Relaxed structures: ZrSn2Se6

In a sheet of ZrSn2Se6, one Se atom in 24 was replaced by P or Sb. All runs used one cell of 36 atoms, in which the atoms and the in-plane lattice relaxed.

A sheet of ZrSn2Se6, relaxed in r2SCAN:
36
Lattice="13.326 0 0 -6.663 11.5406 0 0 0 16.1941" pbc="T T F"
Se 2.214 0.011 6.528
Se 8.877 0.011 6.528
Se 5.546 1.912 6.528
Se 12.209 1.912 6.528
Se 2.234 3.847 6.528
Se 8.897 3.847 6.528
Se -1.117 5.782 6.528
Se 5.546 5.782 6.528
Se 2.214 7.682 6.528
Se 8.877 7.682 6.528
Se -1.097 9.617 6.528
Se 5.566 9.617 6.528
Sn 0 0 8.097
Sn 6.663 0 8.097
Sn 3.331 1.923 8.097
Sn 9.994 1.923 8.097
Zr 0 3.847 8.097
Zr 6.663 3.847 8.097
Sn -3.331 5.77 8.097
Sn 3.331 5.77 8.097
Sn 0 7.694 8.097
Sn 6.663 7.694 8.097
Zr -3.331 9.617 8.097
Zr 3.331 9.617 8.097
Se 4.449 0.011 9.666
Se 11.112 0.011 9.666
Se 1.117 1.912 9.666
Se 7.78 1.912 9.666
Se 4.429 3.847 9.666
Se 11.092 3.847 9.666
Se 1.117 5.782 9.666
Se 7.78 5.782 9.666
Se -2.214 7.682 9.666
Se 4.449 7.682 9.666
Se 1.097 9.617 9.666
Se 7.76 9.617 9.666

P substituting for Se in a sheet of ZrSn2Se6, 1 in 24, relaxed in r2SCAN:
36
Lattice="13.3112 -0.0964 0 -6.7391 11.6724 0 0 0 16.1941" pbc="T T F"
Se 8.85 -0.027 6.372
Se 5.468 1.842 6.413
Se 8.972 3.817 6.439
Se 5.484 5.812 6.372
Se 2.094 7.628 6.439
Se 5.557 9.675 6.413
Se -1.045 2.007 6.631
Se 2.098 3.822 6.631
Se -4.467 7.905 6.564
Se -1.298 9.734 6.564
Se 2.208 0.002 6.694
P -1.126 5.778 7.121
Zr 6.653 3.833 7.694
Zr 3.24 9.644 7.694
Sn 6.662 -0.038 8.023
Sn 6.588 7.7 8.023
Sn 10.003 1.849 8.071
Sn 3.336 1.929 8.146
Sn 3.283 5.752 8.071
Sn 9.868 5.86 8.118
Sn -0.123 7.874 8.118
Sn 6.548 11.565 8.146
Zr -3.386 9.691 8.391
Zr 0.083 3.684 8.519
Se 7.747 1.906 9.493
Se 7.68 5.701 9.546
Se 4.362 7.733 9.493
Se 1.109 9.689 9.546
Se 4.54 3.86 9.552
Se 4.273 11.487 9.552
Se 4.52 0.059 9.71
Se 11.024 3.75 9.709
Se 1.127 5.818 9.709
Se 7.575 9.605 9.71
Se 1.176 1.79 9.926
Se -2.332 7.865 9.88

P substituting for Se in a sheet of ZrSn2Se6, 1 in 24, relaxed in PBEsol:
36
Lattice="13.0849 -0.0189 0 -6.5588 11.3602 0 0 0 16.1941" pbc="T T F"
Se 8.71 0.054 6.262
Se 8.879 3.789 6.345
Se 5.392 5.713 6.262
Se 2.074 7.433 6.345
Se 5.304 1.814 6.36
Se 5.572 9.542 6.36
Se -4.238 7.766 6.594
Se -1.338 9.441 6.594
Se -4.375 11.351 6.731
Se -0.963 2.169 6.76
Se 1.872 3.805 6.76
P -1.025 5.549 6.793
Zr 6.574 3.775 7.542
Zr 3.238 9.423 7.542
Sn 6.579 7.529 7.955
Sn -0.015 11.295 7.955
Sn 9.82 1.859 8.063
Sn -3.201 5.705 8.134
Sn 3.275 5.653 8.063
Sn -0.072 7.512 8.134
Sn 13.053 0.012 8.208
Sn 3.257 1.93 8.208
Zr -3.279 9.454 8.554
Zr -0.049 3.859 8.815
Se 7.552 1.896 9.425
Se 4.376 7.636 9.425
Se 4.585 3.829 9.528
Se 7.612 5.517 9.467
Se 1.211 9.395 9.467
Se 4.186 11.172 9.528
Se 4.475 0.087 9.781
Se 7.482 9.396 9.781
Se 1.137 1.805 9.949
Se 10.715 3.647 9.938
Se 1.278 5.772 9.938
Se -2.185 7.559 9.931

P substituting for Se in a sheet of ZrSn2Se6, 1 in 24, relaxed in HSE06:
36
Lattice="13.2631 -0.1004 0 -6.7185 11.6368 0 0 0 16.1941" pbc="T T F"
Se 8.819 -0.026 6.382
Se 5.444 1.837 6.413
Se 8.938 3.799 6.443
Se 5.459 5.792 6.382
Se 2.087 7.602 6.443
Se 5.533 9.646 6.413
Se -1.039 1.999 6.641
Se 2.089 3.806 6.641
Se -4.462 7.879 6.554
Se -1.292 9.71 6.554
Se 2.199 0.003 6.7
P -1.122 5.755 7.168
Zr 6.627 3.813 7.709
Zr 3.231 9.61 7.709
Sn 6.639 -0.032 8.014
Sn 6.554 7.676 8.014
Sn 9.971 1.842 8.074
Sn 3.265 5.728 8.074
Sn 9.812 5.846 8.103
Sn -0.123 7.868 8.103
Sn 3.323 1.919 8.151
Sn 6.522 11.524 8.151
Zr -3.372 9.652 8.374
Zr 0.088 3.659 8.528
Se 7.721 1.896 9.488
Se 7.651 5.685 9.54
Se 4.343 7.704 9.488
Se 1.097 9.659 9.54
Se 4.524 3.844 9.551
Se 4.255 11.447 9.551
Se 4.509 0.058 9.696
Se 10.984 3.732 9.701
Se 1.122 5.796 9.701
Se 7.541 9.566 9.696
Se 1.179 1.769 9.929
Se -2.334 7.854 9.871
